Tetragonal Ba4Pb3O10 from first principles

Ba4Pb3O10 was built from Ba4Sn3O10 (I4/mmm) by replacing Sn by Pb.

Structure relaxed by r2SCAN in our DFT code. Also run on that structure: the hybrid HSE06 (our DFT code). Relaxed separately: PBEsol (our DFT code).

Computing times, on virtual CPUs of a shared AMD EPYC server
Method | k-points | One run
r2SCAN (our DFT code) | 7×7×7 | 1.8 min on 1 CPU
r2SCAN (VASP) | 7×7×7 | not given
PBEsol (our DFT code) | 7×7×7 | 72 s on 1 CPU
LAK (VASP) | 7×7×7 | not given
HSE06 (our DFT code) | 4×4×4 | 44 s on 4 CPUs
One run is the wall time to compute the 17-atom cell from scratch, at fixed geometry with those k-points, plus any analysis of its bands, orbitals and charges, which differs between methods.

A machine-learned potential finds that this structure, once disturbed, distorts and gains at least 6 meV per atom. Spin-orbit coupling is left out of the properties listed below, though the crystal holds Pb.

Method | Band gap (eV) | Formation energy (eV/atom) | Volume per atom (Å³) | Bulk modulus (GPa)
r2SCAN | 0.03 | −2.034 | 16.58 | n/a
HSE06 | 0.46 | n/a | n/a | n/a
PBEsol | 0.00 | −1.885 | 16.40 | 106

The measured lattice constant a is 4.2867 Å (Fu et al., 1992), while r2SCAN gives 4.308 Å. The measured lattice constant c is 30.217 Å (Fu et al., 1992), while r2SCAN gives 30.382 Å. The measured volume per atom is 16.33 Å³ (Fu et al., 1992), while r2SCAN gives 16.58 Å³.

At 0 K, PBEsol finds no imaginary vibration at the zone centre, though the machine-learned potential MACE-MPA-0 finds it unstable, with imaginary vibration in a supercell of 68 atoms (down to 131i cm⁻¹).

data_Ba4Pb3O10
_symmetry_space_group_name_H-M 'I4/mmm'
_symmetry_Int_Tables_number 139
_cell_length_a 4.308
_cell_length_b 4.308
_cell_length_c 30.382
_cell_angle_alpha 90
_cell_angle_beta 90
_cell_angle_gamma 90
loop_
_atom_site_label
_atom_site_fract_x
_atom_site_fract_y
_atom_site_fract_z
O1 0 0.5 0
O2 0 0 0.0706
O3 0 0 0.2123
O4 0 0.5 0.1401
Pb1 0 0 0
Pb2 0 0 0.1415
Ba1 0 0 0.2971
Ba2 0 0 0.4306